Relaxed structures: Ta2Si

Films of Ta2Si with (100) faces were cut to different thicknesses. Each has the bulk's composition, and bare surfaces. The in-plane lattice was held at the bulk's, and all atoms relaxed.

Ta2Si (Pnma), relaxed in r2SCAN+SOC:
{"group": "Pnma", "cell": {"a": 6.718, "b": 3.497, "c": 8.286}, "sites": [["Si", "4c", 0.2468, 0.75, 0.6415], ["Ta", "4c", 0.0387, 0.25, 0.8305], ["Ta", "4c", 0.141, 0.25, 0.4373]]}

The (100) surface of Ta2Si (Pnma), 6.7 Å film, relaxed in r2SCAN:
12
Lattice="3.4922 0 0 0 8.2951 0 0 0 19.1912" pbc="T T F"
Ta 0.873 5.728 6.905
Ta 0.873 0.478 7.156
Si 0.873 2.982 7.678
Si 2.619 7.216 8.03
Ta 2.619 4.718 8.697
Ta 2.619 1.34 9.163
Ta 0.873 6.955 10.028
Ta 0.873 3.578 10.494
Si 0.873 1.079 11.161
Si 2.619 5.313 11.513
Ta 2.619 7.817 12.036
Ta 2.619 2.568 12.287

The (100) surface of Ta2Si (Pnma), 6.7 Å film, relaxed in PBEsol:
12
Lattice="3.4645 0 0 0 8.2712 0 0 0 19.1912" pbc="T T F"
Ta 0.866 5.729 6.913
Ta 0.866 0.474 7.134
Si 0.866 2.972 7.681
Si 2.598 7.209 8.054
Ta 2.598 4.707 8.706
Ta 2.598 1.351 9.162
Ta 0.866 6.92 10.029
Ta 0.866 3.564 10.485
Si 0.866 1.062 11.137
Si 2.598 5.299 11.51
Ta 2.598 7.797 12.057
Ta 2.598 2.542 12.278

The (100) surface of Ta2Si (Pnma), 10.1 Å film, relaxed in r2SCAN:
18
Lattice="3.4922 0 0 0 8.2951 0 0 0 22.5514" pbc="T T F"
Ta 0.873 5.938 6.833
Ta 0.873 0.389 7.04
Si 0.873 2.792 7.861
Si 2.619 7.271 8.093
Ta 2.619 4.682 8.572
Ta 2.619 1.302 9.324
Ta 0.873 6.855 9.982
Ta 0.873 3.581 10.456
Si 0.873 1.118 11.293
Si 2.619 5.265 11.258
Ta 2.619 7.728 12.095
Ta 2.619 2.707 12.57
Ta 0.873 5.449 13.227
Ta 0.873 0.535 13.979
Si 0.873 3.123 14.459
Si 2.619 6.94 14.69
Ta 2.619 4.536 15.511
Ta 2.619 1.791 15.719

The (100) surface of Ta2Si (Pnma), 10.1 Å film, relaxed in PBEsol:
18
Lattice="3.4645 0 0 0 8.2712 0 0 0 22.5514" pbc="T T F"
Ta 0.866 5.908 6.849
Ta 0.866 0.389 7.04
Si 0.866 2.793 7.85
Si 2.598 7.254 8.105
Ta 2.598 4.673 8.586
Ta 2.598 1.304 9.328
Ta 0.866 6.832 9.986
Ta 0.866 3.564 10.453
Si 0.866 1.111 11.289
Si 2.598 5.247 11.263
Ta 2.598 7.7 12.098
Ta 2.598 2.697 12.565
Ta 0.866 5.44 13.223
Ta 0.866 0.538 13.965
Si 0.866 3.118 14.446
Si 2.598 6.929 14.701
Ta 2.598 4.525 15.512
Ta 2.598 1.772 15.702

The (100) surface of Ta2Si (Pnma), 13.4 Å film, relaxed in r2SCAN:
24
Lattice="3.4922 0 0 0 8.2951 0 0 0 25.9117" pbc="T T F"
Ta 0.873 5.936 6.831
Ta 0.873 0.414 7.047
Si 0.873 2.834 7.855
Si 2.619 7.285 8.069
Ta 2.619 4.705 8.587
Ta 2.619 1.33 9.313
Ta 0.873 6.86 9.944
Ta 0.873 3.616 10.481
Si 0.873 1.17 11.274
Si 2.619 5.291 11.277
Ta 2.619 7.766 12.033
Ta 2.619 2.75 12.639
Ta 0.873 5.545 13.273
Ta 0.873 0.529 13.879
Si 0.873 3.004 14.635
Si 2.619 7.125 14.638
Ta 2.619 4.679 15.431
Ta 2.619 1.435 15.967
Ta 0.873 6.966 16.599
Ta 0.873 3.59 17.325
Si 0.873 1.01 17.843
Si 2.619 5.461 18.056
Ta 2.619 7.881 18.865
Ta 2.619 2.359 19.081

The (100) surface of Ta2Si (Pnma), 13.4 Å film, relaxed in PBEsol:
24
Lattice="3.4645 0 0 0 8.2712 0 0 0 25.9117" pbc="T T F"
Ta 0.866 5.908 6.849
Ta 0.866 0.415 7.057
Si 0.866 2.836 7.846
Si 2.598 7.264 8.087
Ta 2.598 4.695 8.603
Ta 2.598 1.335 9.322
Ta 0.866 6.836 9.955
Ta 0.866 3.6 10.477
Si 0.866 1.168 11.276
Si 2.598 5.271 11.285
Ta 2.598 7.739 12.038
Ta 2.598 2.743 12.642
Ta 0.866 5.528 13.269
Ta 0.866 0.532 13.874
Si 0.866 3 14.627
Si 2.598 7.103 14.636
Ta 2.598 4.671 15.435
Ta 2.598 1.436 15.956
Ta 0.866 6.936 16.59
Ta 0.866 3.577 17.308
Si 0.866 1.007 17.824
Si 2.598 5.435 18.066
Ta 2.598 7.856 18.854
Ta 2.598 2.363 19.063

The (100) surface of Ta2Si (Pnma), 16.8 Å film, relaxed in r2SCAN:
30
Lattice="3.4922 0 0 0 8.2951 0 0 0 29.2719" pbc="T T F"
Ta 0.873 5.923 6.83
Ta 0.873 0.405 7.045
Si 0.873 2.82 7.857
Si 2.619 7.273 8.065
Ta 2.619 4.691 8.585
Ta 2.619 1.314 9.313
Ta 0.873 6.861 9.941
Ta 0.873 3.6 10.482
Si 0.873 1.15 11.279
Si 2.619 5.283 11.253
Ta 2.619 7.752 12.042
Ta 2.619 2.727 12.642
Ta 0.873 5.546 13.226
Ta 0.873 0.506 13.906
Si 0.873 2.962 14.623
Si 2.619 7.11 14.649
Ta 2.619 4.653 15.366
Ta 2.619 1.398 16.046
Ta 0.873 6.874 16.63
Ta 0.873 3.604 17.23
Si 0.873 1.136 18.019
Si 2.619 5.298 17.993
Ta 2.619 7.747 18.79
Ta 2.619 2.713 19.331
Ta 0.873 5.462 19.959
Ta 0.873 0.544 20.687
Si 0.873 3.125 21.207
Si 2.619 6.967 21.415
Ta 2.619 4.552 22.227
Ta 2.619 1.775 22.442

The (100) surface of Ta2Si (Pnma), 16.8 Å film, relaxed in PBEsol:
30
Lattice="3.4645 0 0 0 8.2712 0 0 0 29.2719" pbc="T T F"
Ta 0.866 5.889 6.853
Ta 0.866 0.409 7.062
Si 0.866 2.825 7.851
Si 2.598 7.251 8.087
Ta 2.598 4.682 8.608
Ta 2.598 1.317 9.322
Ta 0.866 6.839 9.956
Ta 0.866 3.583 10.485
Si 0.866 1.148 11.285
Si 2.598 5.264 11.267
Ta 2.598 7.725 12.05
Ta 2.598 2.721 12.648
Ta 0.866 5.528 13.231
Ta 0.866 0.508 13.902
Si 0.866 2.954 14.622
Si 2.598 7.089 14.65
Ta 2.598 4.644 15.37
Ta 2.598 1.392 16.041
Ta 0.866 6.857 16.624
Ta 0.866 3.59 17.222
Si 0.866 1.128 18.005
Si 2.598 5.283 17.987
Ta 2.598 7.719 18.787
Ta 2.598 2.703 19.316
Ta 0.866 5.452 19.95
Ta 0.866 0.546 20.664
Si 0.866 3.116 21.185
Si 2.598 6.961 21.421
Ta 2.598 4.544 22.209
Ta 2.598 1.753 22.419

The (100) surface of Ta2Si (Pnma), 16.8 Å film, relaxed in r2SCAN+SOC:
30
Lattice="3.4967 0 0 0 8.2868 0 0 0 29.2719" pbc="T T F"
Ta 0.874 5.902 6.831
Ta 0.874 0.413 7.063
Si 0.874 2.83 7.856
Si 2.623 7.258 8.061
Ta 2.623 4.685 8.596
Ta 2.623 1.316 9.317
Ta 0.874 6.854 9.94
Ta 0.874 3.595 10.489
Si 0.874 1.149 11.285
Si 2.623 5.278 11.255
Ta 2.623 7.744 12.041
Ta 2.623 2.725 12.649
Ta 0.874 5.539 13.224
Ta 0.874 0.506 13.908
Si 0.874 2.96 14.627
Si 2.623 7.103 14.645
Ta 2.623 4.649 15.363
Ta 2.623 1.395 16.048
Ta 0.874 6.868 16.623
Ta 0.874 3.601 17.231
Si 0.874 1.134 18.017
Si 2.623 5.292 17.987
Ta 2.623 7.738 18.783
Ta 2.623 2.711 19.332
Ta 0.874 5.46 19.955
Ta 0.874 0.542 20.676
Si 0.874 3.114 21.211
Si 2.623 6.973 21.416
Ta 2.623 4.556 22.209
Ta 2.623 1.759 22.441
